Crystal record: PbVCrO4 (Pnma)

The starting structure is that of CaCr2O4 (Pnma), with the Cr on one of its sites replaced by V, and Ca replaced by Pb.

VASP relaxed the atoms and the lattice in PBE+U, with PBE PAW potentials (O, V_pv, Cr_pv, Pb_d), a 520 eV cutoff, Gaussian smearing of 0.05 eV, U = 3.25 eV on V d, U = 3.7 eV on Cr d and 3×7×2 k-points along the computed cell's own vectors. r2SCAN was run once at that geometry, with no U, from the same starting spins. Its potential for Cr has the 3p shell in the core. The spins are collinear and spin–orbit coupling is left out, so no moment has an orbital part. An atom's moment is the part within a sphere round it, so the atoms' moments needn't add up to the cell's. In a test, such moments on V to Ni lay typically 0.2 to 0.4 μB from measured ordered moments. In a test, a search of spin orders like the one below ended with antiparallel spins for three in four known antiferromagnets, and with parallel ones for seven in eight ferromagnets.

Computing times, on virtual CPUs of a shared Intel Xeon server
Method | k-points | Work | Runs | Total CPU time
PBE+U (VASP) | 3×7×2 | 1 cell of 28 atoms, relaxed | 5 | 4.9 h
r2SCAN (VASP) | 3×7×2 | 1 cell of 28 atoms, fixed geometry | 1 | 92 min
A total includes any relaxation, mostly from another method's geometry, and further runs for band edges, spin states, other properties or references, whose cells and meshes can differ.

The PBE+U formation energy is against the pure elements, each relaxed by the same method but with no U on V or Cr. It includes the fitted corrections of Wang et al. (2021) that the Materials Project uses: −0.687 eV for each O, −1.700 eV for each V and −1.999 eV for each Cr. In a test on known compounds, such values lay typically 0.05 eV per atom from measured enthalpies, and over 0.18 in one case of ten. It doesn't show whether the crystal is stable against other compounds.

The crystal is orthorhombic, Pnma (No. 62), with a = 9.728 Å, b = 3.134 Å, c = 10.994 Å. These and the sites are of the conventional cell, and the computed one has 28 atoms.

Element | Site | Position | Spin moment in PBE+U (μB) | Spin moment in r2SCAN (μB)
O | 4c | 0.2087, 3/4, 0.3552 | −0.02 | −0.02
O | 4c | 0.1076, 3/4, 0.0167 | −0.05 | −0.02
O | 4c | 0.4748, 1/4, 0.2832 | −0.05 | −0.03
O | 4c | 0.0694, 1/4, 0.5703 | −0.02 | −0.01
V | 4c | 0.0704, 1/4, 0.3868 | 1.92 | 1.89
Cr | 4c | 0.0778, 1/4, 0.8971 | 3.00 | 2.95
Pb | 4c | 0.2512, 1/4, 0.1517 | 0.00 | 0.01

Net spin moment of the 28-atom cell: PBE+U gives 20.00 μB, r2SCAN gives 20.00 μB
Formation energy: PBE+U gives −2.094 eV/atom
Volume: PBE+U gives 11.97 Å³ per atom

In PBE+U the state given has parallel spins, and a gap at the computed k-points. Its spins started with sizes of 3 μB on V and 4 μB on Cr. The crystal was first relaxed from a start with parallel spins, and two other patterns of signs were then tried at that geometry. The first state is the one given. The nearest other had antiparallel spins that cancel, and lay 12 meV per atom of Cr or V above it. An order that wasn't tried may lie lower. The relaxation kept the symmetry of the atoms and their starting spins. Any distortions of under 0.02 Å were then averaged out.